Relaxed structures: MnCo3PbGa3

Biaxial strain was applied to MnCo3PbGa3 in the (0001) plane. Positive strain is tensile. Indices refer to the conventional cell of the ordered crystal (R3). The atoms and the rest of the lattice relaxed, so that the only stress is the imposed one.

MnCo3PbGa3 (R3), -2% biaxial strain in the (0001) plane, spin-polarized, relaxed in PBEsol (GPAW):
{"group": "R3", "cell": {"a": 6.623, "c": 8.607}, "sites": [["Co", "9b", 0.0045, 0.7447, 0.6123], ["Ga", "9b", 0.112, 0.4051, 0.0575], ["Mn", "3a", 0, 0, 0.1521], ["Pb", "3a", 0, 0, 0.8386]]}

MnCo3PbGa3 (R3), -1% biaxial strain in the (0001) plane, spin-polarized, relaxed in PBEsol (GPAW):
{"group": "R3", "cell": {"a": 6.69, "c": 8.51}, "sites": [["Co", "9b", 0.0036, 0.7398, 0.6123], ["Ga", "9b", 0.1109, 0.4053, 0.0584], ["Mn", "3a", 0, 0, 0.1517], ["Pb", "3a", 0, 0, 0.8362]]}

MnCo3PbGa3 (R3), +1% biaxial strain in the (0001) plane, spin-polarized, relaxed in PBEsol (GPAW):
{"group": "R3", "cell": {"a": 6.825, "c": 8.306}, "sites": [["Co", "9b", 0.0609, 0.6681, 0.0545], ["Ga", "9b", 0.0357, 0.2607, 0.6057], ["Mn", "3a", 0, 0, 0.8491], ["Pb", "3a", 0, 0, 0.1705]]}

MnCo3PbGa3 (R3), +2% biaxial strain in the (0001) plane, spin-polarized, relaxed in PBEsol (GPAW):
{"group": "R3", "cell": {"a": 6.893, "c": 8.185}, "sites": [["Co", "9b", 0.0527, 0.6669, 0.0548], ["Ga", "9b", 0.0333, 0.2598, 0.6034], ["Mn", "3a", 0, 0, 0.8498], ["Pb", "3a", 0, 0, 0.1758]]}

MnCo3PbGa3 (R3), +2% biaxial strain in the (0001) plane, other dimensions held, spin-polarized, relaxed in PBEsol (GPAW):
{"group": "R3", "cell": {"a": 6.893, "c": 8.41}, "sites": [["Co", "9b", 0.0019, 0.7271, 0.3879], ["Ga", "9b", 0.0362, 0.2598, 0.6054], ["Mn", "3a", 0, 0, 0.8492], ["Pb", "3a", 0, 0, 0.171]]}
